Relaxed structures: AgInSeO5

One point defect at a time was put into AgInSeO5: O vacancy (3-fold site); Se vacancy; In vacancy. The perfect cell has 32 atoms. Its lattice was held, and the atoms relaxed.

AgInSeO5 (C2/c), relaxed in r2SCAN (VASP):
{"group": "C2/c", "cell": {"a": 7.29, "b": 9.242, "c": 7.349, "beta": 114.25}, "sites": [["Ag", "4e", 0, 0.3262, 0.75], ["In", "4a", 0, 0, 0], ["O", "4e", 0, 0.0848, 0.75], ["O", "8f", 0.1045, 0.2253, 0.1333], ["O", "8f", 0.1683, 0.4366, 0.4155], ["Se", "4e", 0, 0.3282, 0.25]]}

AgInSeO5 (C2/c), relaxed in PBEsol (VASP):
{"group": "C2/c", "cell": {"a": 7.331, "b": 9.154, "c": 7.353, "beta": 114.57}, "sites": [["Ag", "4e", 0, 0.3259, 0.75], ["In", "4a", 0, 0, 0], ["O", "4e", 0, 0.0874, 0.75], ["O", "8f", 0.1057, 0.2263, 0.133], ["O", "8f", 0.1688, 0.4424, 0.4162], ["Se", "4e", 0, 0.3304, 0.25]]}

A neutral O vacancy (3-fold site) in AgInSeO5 (C2/c), 32-atom cell, relaxed in r2SCAN (VASP):
31
Lattice="-7.2901 0 -0.0048 0.6218 -4.6212 6.7011 0.6218 4.6212 6.7011" pbc="T T T"
O -0.729 -0.736 1.63
O -3.63 -0.517 2.736
In -1.464 0.022 3.338
O -6.62 0.6 3.873
O -1.105 -2.065 4.299
O -4.791 2.539 4.272
Se -2.267 -3.014 5.024
Ag -5.912 -2.589 5.022
O -2.267 0.76 5.024
Se -5.912 1.552 5.022
Ag -2.267 3.002 5.024
O -3.43 -2.065 5.749
O 0.256 2.539 5.776
O -1.563 -4.007 6.154
O -5.205 0.6 6.17
In -3.071 0.022 6.71
O -4.487 4.106 7.23
O -0.905 -0.517 7.312
O -6.313 -2.443 7.557
O -2.692 2.113 7.574
Ag -0.145 1.659 8.323
Ag -3.768 -2.962 8.426
Se -0.138 -1.524 8.389
O -3.806 -0.736 8.418
Se -3.775 3.098 8.36
O -1.221 -2.508 9.175
O -4.891 2.178 9.188
O 0.574 -0.515 9.519
In -4.572 -0.006 10.137
O -2.35 0.614 10.595
In -6.009 -0.006 13.308

A neutral O vacancy (3-fold site) in AgInSeO5 (C2/c), 32-atom cell, relaxed in PBEsol (VASP):
31
Lattice="-7.3311 0 0.007 0.6145 -4.577 6.6863 0.6145 4.577 6.6863" pbc="T T T"
O -0.71 -0.773 1.662
O -3.656 -0.408 2.664
In -1.464 0.015 3.348
O -6.656 0.597 3.854
O -1.101 -2.061 4.314
O -4.794 2.539 4.292
Se -2.288 -3.019 5.017
Ag -5.954 -2.598 5.021
O -2.288 0.769 5.017
Se -5.954 1.554 5.021
Ag -2.288 2.968 5.017
O -3.476 -2.061 5.721
O 0.217 2.539 5.743
O -1.596 -4.033 6.161
O -5.252 0.597 6.188
In -3.112 0.015 6.687
O -4.565 4.049 7.157
O -0.92 -0.408 7.371
O -6.375 -2.397 7.483
O -2.72 2.078 7.583
Ag -0.237 1.65 8.251
Se -3.831 3.086 8.332
Se -0.132 -1.491 8.389
O -3.867 -0.773 8.372
Ag -3.725 -2.927 8.47
O -1.242 -2.499 9.138
O -4.918 2.18 9.245
O 0.603 -0.528 9.564
In -4.594 -0.004 10.099
O -2.366 0.544 10.56
In -6.085 -0.004 13.315

A neutral Se vacancy in AgInSeO5 (C2/c), 32-atom cell, spin-polarized, relaxed in r2SCAN (VASP):
31
Lattice="-7.2901 0 -0.0048 0.6218 -4.6212 6.7011 0.6218 4.6212 6.7011" pbc="T T T"
O -0.645 -0.97 1.474
O -3.509 -0.845 2.783
In -1.269 -0.087 3.292
O -6.387 0.325 3.546
O -1.078 -2.025 4.317
O -4.375 2.743 4.382
O -5.912 -3.455 5.022
Se -2.267 -2.933 5.024
Ag -5.912 -1.125 5.022
O -2.267 0.585 5.024
Ag -2.267 2.723 5.024
O -3.457 -2.025 5.731
O -0.16 2.743 5.666
O -1.604 -3.936 6.165
O -5.438 0.325 6.498
In -3.266 -0.087 6.756
O -4.433 4.058 7.241
O -1.025 -0.845 7.265
Ag -6.499 1.919 7.28
O -2.708 1.948 7.472
O -6.292 -2.628 7.794
Se -3.711 3.011 8.283
Se -0.202 -1.61 8.466
O -3.89 -0.97 8.574
O -4.911 1.993 8.951
O -1.205 -2.673 9.277
Ag -4.704 -2.702 9.464
O 0.52 -0.563 9.509
In -4.416 0.114 10.247
O -2.309 0.685 10.585
In 1.125 0.114 13.203

A neutral Se vacancy in AgInSeO5 (C2/c), 32-atom cell, spin-polarized, relaxed in PBEsol (VASP) (doubtful):
31
Lattice="-7.3311 0 0.007 0.6145 -4.577 6.6863 0.6145 4.577 6.6863" pbc="T T T"
O -0.638 -0.971 1.48
O -3.538 -0.834 2.811
Ag -5.385 1.89 2.774
In -1.257 -0.073 3.297
O -6.422 0.296 3.564
O -1.075 -2.015 4.319
O -4.375 2.706 4.393
O -5.954 -3.4 5.021
Se -2.288 -2.92 5.017
Ag -5.954 -1.147 5.021
O -2.288 0.61 5.017
Ag -2.288 2.715 5.017
O -0.202 2.706 5.641
O -3.502 -2.015 5.715
O -1.635 -3.951 6.163
O -5.485 0.296 6.478
In -3.319 -0.073 6.738
O -1.038 -0.834 7.224
O -4.482 4.083 7.243
Ag -6.522 1.89 7.268
O -2.742 1.956 7.432
O -6.32 -2.615 7.811
Se -3.757 3.008 8.27
Se -0.205 -1.569 8.451
O -3.939 -0.971 8.555
O -4.974 1.962 8.917
O -1.22 -2.621 9.289
O 0.52 -0.494 9.478
In -4.449 0.103 10.241
O -2.327 0.626 10.558
In 1.101 0.103 13.166

A neutral In vacancy in AgInSeO5 (C2/c), 32-atom cell, spin-polarized, relaxed in r2SCAN (VASP):
{"group": "P-1", "cell": {"a": 7.29, "b": 8.164, "c": 8.164, "alpha": 68.95, "beta": 85.6, "gamma": 85.6}, "sites": [["Ag", "2i", 0.1406, 0.6828, 0.0827], ["Ag", "2i", 0.3134, 0.7783, 0.4174], ["In", "1d", 0.5, 0, 0], ["In", "2i", 0.2543, 0.241, 0.2617], ["O", "2i", 0.0132, 0.8055, 0.3054], ["O", "2i", 0.0392, 0.8528, 0.6982], ["O", "2i", 0.1484, 0.46, 0.2992], ["O", "2i", 0.1953, 0.4095, 0.9632], ["O", "2i", 0.2266, 0.9588, 0.9043], ["O", "2i", 0.291, 0.5144, 0.6072], ["O", "2i", 0.3003, 0.0848, 0.5487], ["O", "2i", 0.3559, 0.0247, 0.2127], ["O", "2i", 0.4593, 0.6398, 0.8181], ["O", "2i", 0.4857, 0.7088, 0.1573], ["Se", "2i", 0.1339, 0.0284, 0.7066], ["Se", "2i", 0.3646, 0.467, 0.805]]}

A neutral In vacancy in AgInSeO5 (C2/c), 32-atom cell, spin-polarized, relaxed in PBEsol (VASP) (doubtful):
{"group": "P-1", "cell": {"a": 7.331, "b": 8.126, "c": 8.126, "alpha": 68.56, "beta": 85.71, "gamma": 85.71}, "sites": [["Ag", "2i", 0.159, 0.6822, 0.0905], ["Ag", "2i", 0.3103, 0.7797, 0.4148], ["In", "1d", 0.5, 0, 0], ["In", "2i", 0.2544, 0.2426, 0.2611], ["O", "2i", 0.0147, 0.8079, 0.2977], ["O", "2i", 0.0374, 0.8493, 0.6954], ["O", "2i", 0.1488, 0.4609, 0.3008], ["O", "2i", 0.1938, 0.416, 0.9645], ["O", "2i", 0.2272, 0.9469, 0.9102], ["O", "2i", 0.2851, 0.5202, 0.6032], ["O", "2i", 0.3007, 0.0855, 0.5506], ["O", "2i", 0.354, 0.0249, 0.2115], ["O", "2i", 0.4594, 0.6463, 0.815], ["O", "2i", 0.4869, 0.7058, 0.1611], ["Se", "2i", 0.1324, 0.0247, 0.7082], ["Se", "2i", 0.3618, 0.4723, 0.803]]}
